K2NaZnF6 (Fm-3m)

The starting structure is a calculated one from the Alexandria database (agm002210446).

Structure relaxed by r2SCAN in our DFT code. Relaxed separately: PBEsol (our DFT code) and the machine-learned potential PET-MAD-S 1.6.

Computing times, on virtual CPUs of a shared AMD EPYC server
Method | k-points | One run
r2SCAN (our DFT code) | 6×6×6 | 23 s on 1 CPU
r2SCAN (GPAW) | 6×6×6 | not given
PBEsol (our DFT code) | 6×6×6 | 14 s on 1 CPU
r2SCAN (our DFT code, second run) | 6×6×6 | 10 s on 1 CPU
HSE06 (our DFT code) | 6×6×6 | 33 s on 4 CPUs
PET-MAD-S 1.6 | n/a | under 1 s on 1 CPU
One run is the wall time to compute the 10-atom cell from scratch, at fixed geometry with those k-points, plus any analysis of its bands, orbitals and charges, which differs between methods.

The density of states is a broadened average over interpolated bands, and can be 20% or more from the value at the Fermi level itself.

{"space_group": "Fm-3m (No. 225)", "abc_angstrom": [8.253, 8.253, 8.253], "angles": [90, 90, 90], "sites": [["F", "24e", 0, 0, 0.2661], ["Na", "4a", 0, 0, 0], ["K", "8c", 0.25, 0.25, 0.25], ["Zn", "4b", 0, 0, 0.5]]}

Property | r2SCAN | PBEsol | PET-MAD-S 1.6
Formation energy (eV/atom) | −2.633 | −2.403 | −2.680
Volume per atom (Å³) | 14.05 | 14.25 | 13.91
Bulk modulus (GPa) | n/a | 45 | 49
Density of states at E_F (states/eV per atom) | 0.84 | 0.84 | n/a
Shear modulus (GPa) | n/a | 20 | 24
Debye temperature from elasticity (K) | n/a | 336 | 371
Highest phonon at Γ (cm⁻¹) | n/a | 470 | 503

It has no band gap in r2SCAN, and the states at the Fermi level are mainly F p and Zn d. It has none in HSE06 either.

At 0 K, PBEsol finds it unstable, with imaginary vibration at the zone centre (down to 38i cm⁻¹).